Crystal record: C8H7NSe2 (P21)

This crystal was built from C8H7NO2 (P21) by replacing O by Se.

HSE06+D3: hybrid DFT (VASP), gave the structure
r2SCAN+D3(BJ): meta-GGA DFT (our DFT code), relaxed for itself

Computing times, on virtual CPUs of a shared AMD EPYC server
Method | k-points | One run
HSE06+D3 (VASP) | 3×2×1 | not given
r2SCAN+D3(BJ) (our DFT code) | 8×5×3 | 5.6 min on 2 CPUs
r2SCAN+D4 (our DFT code) | 8×5×3 | 1.7 min on 2 CPUs
HISS (our DFT code) | 4×3×2 | 96 s on 6 CPUs
One run is the wall time to compute the 36-atom cell from scratch, at fixed geometry with those k-points, plus any analysis of its bands, orbitals and charges, which differs between methods. Semilocal runs correct the energies, forces and stresses of HSE06+D3 (VASP) and HISS (our DFT code) for a coarse k-mesh, and a single run's time leaves them out.

An atom moved by 1.3 Å as the cell relaxed, so its bonds may not be those that it was built with. The cell's proportions changed by 42% as it relaxed. The formation energy's elemental references include diamond-cubic C. HSE06+D3 (VASP): In tests on layered crystals, this functional mostly had a layer's own lattice within 1%, but put the layers 2 to 3% too far apart. The HSE06+D3 k-mesh is coarse, which can put its gap about 0.1 eV off.

Monoclinic, P21 (No. 4), with a = 4.123 Å, b = 7.245 Å, c = 15.016 Å, β = 92.0°
H 2a (0.009, 0.109, 0.4212), 2a (0.218, 0.371, 0.0416), 2a (0.459, 0.081, 0.7403), 2a (0.845, 0.398, 0.3714), 2a (0.264, 0.418, 0.7964), 2a (0.439, 0.103, 0.0925), 2a (0.108, 0.827, 0.2840)
C 2a (0.294, 0.455, 0.0989), 2a (0.471, 0.356, 0.1671), 2a (0.588, 0.437, 0.2471), 2a (0.758, 0.334, 0.3099), 2a (0.819, 0.147, 0.2943), 2a (0.702, 0.064, 0.2157), 2a (0.532, 0.168, 0.1533), 2a (0.122, 0.882, 0.3513)
N 2a (0.010, 0.548, 0.6398)
Se 2a (0.189, 0.693, 0.0961), 2a (0.676, 0.251, 0.5626)

Property | Method and value
Band gap (eV) | HSE06+D3 gives 1.99, r2SCAN+D3(BJ) gives 1.16
Formation energy (eV/atom) | r2SCAN+D3(BJ) gives 0.046
Volume per atom (Å³) | HSE06+D3 gives 12.45, r2SCAN+D3(BJ) gives 11.80

In HSE06+D3 the gap is direct.

In r2SCAN+D3(BJ) it is unstable against its elements.